Relaxed structures: BN

Biaxial strain was applied to BN in the (0001) plane. Positive strain is tensile. The atoms and the rest of the lattice relaxed, so that the only stress is the imposed one.

BN (P63mc), +1% biaxial strain in the (0001) plane, relaxed in PBE (Quantum ESPRESSO):
{"group": "P6_3mc", "cell": {"a": 2.578, "c": 4.216}, "sites": [["B", "2b", "1/3", "2/3", 0.5001], ["N", "2b", "1/3", "2/3", 0.8749]]}

BN (P63mc), +2% biaxial strain in the (0001) plane, relaxed in PBE (Quantum ESPRESSO):
{"group": "P6_3mc", "cell": {"a": 2.603, "c": 4.211}, "sites": [["B", "2b", "1/3", "2/3", 0.5001], ["N", "2b", "1/3", "2/3", 0.8749]]}

BN (P63mc), +3% biaxial strain in the (0001) plane, relaxed in PBE (Quantum ESPRESSO):
{"group": "P6_3mc", "cell": {"a": 2.629, "c": 4.207}, "sites": [["B", "2b", "1/3", "2/3", 0.5001], ["N", "2b", "1/3", "2/3", 0.8749]]}

BN (P63mc), +3% biaxial strain in the (0001) plane, other dimensions held, relaxed in PBE (Quantum ESPRESSO):
{"group": "P6_3mc", "cell": {"a": 2.629, "c": 4.22}, "sites": [["B", "2b", "1/3", "2/3", 0.5001], ["N", "2b", "1/3", "2/3", 0.8749]]}
